Relaxed structures: Cd4S3Se

One point defect at a time was put into Cd4S3Se: Se-on-S antisite (site 1 of 3); Se vacancy; Cu interstitial. The perfect cell has 32 atoms. Its lattice was held, and the atoms relaxed.

A neutral Se-on-S antisite (site 1 of 3) in Cd4S3Se (P3m1), 32-atom cell, relaxed in r2SCAN:
{"group": "P3m1", "cell": {"a": 8.414, "c": 13.694}, "sites": [["Cd", "1a", 0, 0, 0.5077], ["Cd", "1a", 0, 0, 0.9904], ["Cd", "1c", "2/3", "1/3", 0.2418], ["Cd", "1c", "2/3", "1/3", 0.7543], ["Cd", "3d", 0.0008, 0.5004, 0.9972], ["Cd", "3d", 0.167, 0.3339, 0.7512], ["Cd", "3d", 0.1709, 0.3419, 0.245], ["Cd", "3d", 0.5009, 0.0017, 0.5093], ["S", "1a", 0, 0, 0.6938], ["S", "1c", "2/3", "1/3", 0.9403], ["S", "3d", 0.1677, 0.3353, 0.9371], ["S", "3d", 0.5002, 0.0003, 0.1835], ["S", "3d", 0.5007, 0.0013, 0.6945], ["Se", "1a", 0, 0, 0.183], ["Se", "1c", "2/3", "1/3", 0.4358], ["Se", "3d", 0.1674, 0.3348, 0.4384]]}

A neutral Se-on-S antisite (site 1 of 3) in Cd4S3Se (P3m1), 32-atom cell, relaxed in PBEsol:
{"group": "P3m1", "cell": {"a": 8.333, "c": 13.583}, "sites": [["Cd", "1a", 0, 0, 0.5079], ["Cd", "1a", 0, 0, 0.9904], ["Cd", "1c", "2/3", "1/3", 0.2419], ["Cd", "1c", "2/3", "1/3", 0.7544], ["Cd", "3d", 0.0008, 0.5004, 0.9972], ["Cd", "3d", 0.1669, 0.3338, 0.7513], ["Cd", "3d", 0.1711, 0.3423, 0.2449], ["Cd", "3d", 0.5009, 0.0017, 0.5097], ["S", "1a", 0, 0, 0.6936], ["S", "1c", "2/3", "1/3", 0.9402], ["S", "3d", 0.1677, 0.3353, 0.9371], ["S", "3d", 0.5003, 0.0005, 0.1833], ["S", "3d", 0.5007, 0.0013, 0.6947], ["Se", "1a", 0, 0, 0.183], ["Se", "1c", "2/3", "1/3", 0.4357], ["Se", "3d", 0.1675, 0.3349, 0.4382]]}

A neutral Se vacancy in Cd4S3Se (P3m1), 32-atom cell, relaxed in r2SCAN:
{"group": "P3m1", "cell": {"a": 8.414, "c": 13.694}, "sites": [["Cd", "1a", 0, 0, 0.1985], ["Cd", "1a", 0, 0, 0.764], ["Cd", "1b", "1/3", "2/3", 0.5009], ["Cd", "1b", "1/3", "2/3", 0.9976], ["Cd", "3d", 0.0065, 0.5032, 0.2551], ["Cd", "3d", 0.2603, 0.1301, 0.5039], ["Cd", "3d", 0.3439, 0.172, 0.9975], ["Cd", "3d", 0.5005, 0.001, 0.7451], ["S", "1a", 0, 0, 0.9518], ["S", "1b", "1/3", "2/3", 0.1856], ["S", "1b", "1/3", "2/3", 0.6906], ["S", "3d", 0.0013, 0.5006, 0.9353], ["S", "3d", 0.325, 0.1625, 0.6927], ["S", "3d", 0.3415, 0.1708, 0.187], ["Se", "3d", 0.507, 0.0139, 0.447]]}

A neutral Se vacancy in Cd4S3Se (P3m1), 32-atom cell, relaxed in PBEsol:
{"group": "P3m1", "cell": {"a": 8.333, "c": 13.583}, "sites": [["Cd", "1b", "1/3", "2/3", 0.1986], ["Cd", "1b", "1/3", "2/3", 0.7641], ["Cd", "1c", "2/3", "1/3", 0.5], ["Cd", "1c", "2/3", "1/3", 0.9977], ["Cd", "3d", 0.1615, 0.3229, 0.9977], ["Cd", "3d", 0.2037, 0.4073, 0.5043], ["Cd", "3d", 0.3327, 0.1664, 0.7454], ["Cd", "3d", 0.3401, 0.17, 0.2552], ["S", "1b", "1/3", "2/3", 0.9515], ["S", "1c", "2/3", "1/3", 0.1855], ["S", "1c", "2/3", "1/3", 0.6897], ["S", "3d", 0.1622, 0.3245, 0.1868], ["S", "3d", 0.1708, 0.3416, 0.6926], ["S", "3d", 0.3347, 0.1673, 0.9351], ["Se", "3d", 0.3181, 0.159, 0.4471]]}

A neutral Cu interstitial in Cd4S3Se (P3m1), 32-atom cell, relaxed in r2SCAN:
{"group": "P3m1", "cell": {"a": 8.414, "c": 13.694}, "sites": [["Cd", "1b", "1/3", "2/3", 0.2321], ["Cd", "1b", "1/3", "2/3", 0.7536], ["Cd", "1c", "2/3", "1/3", 0.5154], ["Cd", "1c", "2/3", "1/3", 0.9924], ["Cd", "3d", 0.1665, 0.3329, 0.9936], ["Cd", "3d", 0.1732, 0.3463, 0.5105], ["Cd", "3d", 0.3311, 0.1656, 0.7521], ["Cd", "3d", 0.334, 0.167, 0.2335], ["Cu", "1a", 0, 0, 0.4282], ["S", "1b", "1/3", "2/3", 0.9382], ["S", "1c", "2/3", "1/3", 0.1792], ["S", "1c", "2/3", "1/3", 0.6977], ["S", "3d", 0.1666, 0.3331, 0.1798], ["S", "3d", 0.1672, 0.3345, 0.6932], ["S", "3d", 0.3328, 0.1664, 0.9372], ["Se", "1b", "1/3", "2/3", 0.4282], ["Se", "3d", 0.3346, 0.1673, 0.4303]]}

A neutral Cu interstitial in Cd4S3Se (P3m1), 32-atom cell, relaxed in PBEsol:
{"group": "P3m1", "cell": {"a": 8.333, "c": 13.583}, "sites": [["Cd", "1b", "1/3", "2/3", 0.232], ["Cd", "1b", "1/3", "2/3", 0.7533], ["Cd", "1c", "2/3", "1/3", 0.5174], ["Cd", "1c", "2/3", "1/3", 0.9924], ["Cd", "3d", 0.1665, 0.333, 0.9936], ["Cd", "3d", 0.1729, 0.3458, 0.5103], ["Cd", "3d", 0.3303, 0.1652, 0.7521], ["Cd", "3d", 0.3337, 0.1669, 0.2336], ["Cu", "1a", 0, 0, 0.4291], ["S", "1b", "1/3", "2/3", 0.9378], ["S", "1c", "2/3", "1/3", 0.1789], ["S", "1c", "2/3", "1/3", 0.6991], ["S", "3d", 0.1666, 0.3332, 0.1796], ["S", "3d", 0.1673, 0.3346, 0.693], ["S", "3d", 0.3327, 0.1663, 0.9371], ["Se", "1b", "1/3", "2/3", 0.4278], ["Se", "3d", 0.3361, 0.168, 0.4299]]}
